Relaxed structures: Zn2SnGeW2O12

In Zn2SnGeW2O12, every Ge atom was replaced by Si or Pb. Each began in the structure of Zn2SnGeW2O12, and the atoms and the lattice relaxed within its symmetry.

Zn2SnPbW2O12 (P-3), relaxed in r2SCAN (GPAW):
{"group": "P-3", "cell": {"a": 5.112, "c": 9.12}, "sites": [["O", "6g", 0.0201, 0.6584, 0.8644], ["O", "6g", 0.0304, 0.3486, 0.6277], ["Pb", "1a", 0, 0, 0], ["Sn", "1b", 0, 0, 0.5], ["W", "2d", "1/3", "2/3", 0.7488], ["Zn", "2d", "1/3", "2/3", 0.2677]]}

Zn2SnPbW2O12 (P-3), held on the lattice of Zn2SnGeW2O12, relaxed in PBEsol (VASP):
{"group": "P-3", "cell": {"a": 5.006, "c": 8.848}, "sites": [["O", "6g", 0.0108, 0.6492, 0.8692], ["O", "6g", 0.0264, 0.3493, 0.6261], ["Pb", "1a", 0, 0, 0], ["Sn", "1b", 0, 0, 0.5], ["W", "2d", "1/3", "2/3", 0.7513], ["Zn", "2d", "1/3", "2/3", 0.2683]]}

Zn2SnPbW2O12 (P-3), held on the lattice of Zn2SnGeW2O12, relaxed in r2SCAN (GPAW):
{"group": "P-3", "cell": {"a": 5.048, "c": 9.022}, "sites": [["O", "6g", 0.0165, 0.6557, 0.866], ["O", "6g", 0.0287, 0.3483, 0.6271], ["Pb", "1a", 0, 0, 0], ["Sn", "1b", 0, 0, 0.5], ["W", "2d", "1/3", "2/3", 0.7498], ["Zn", "2d", "1/3", "2/3", 0.2683]]}
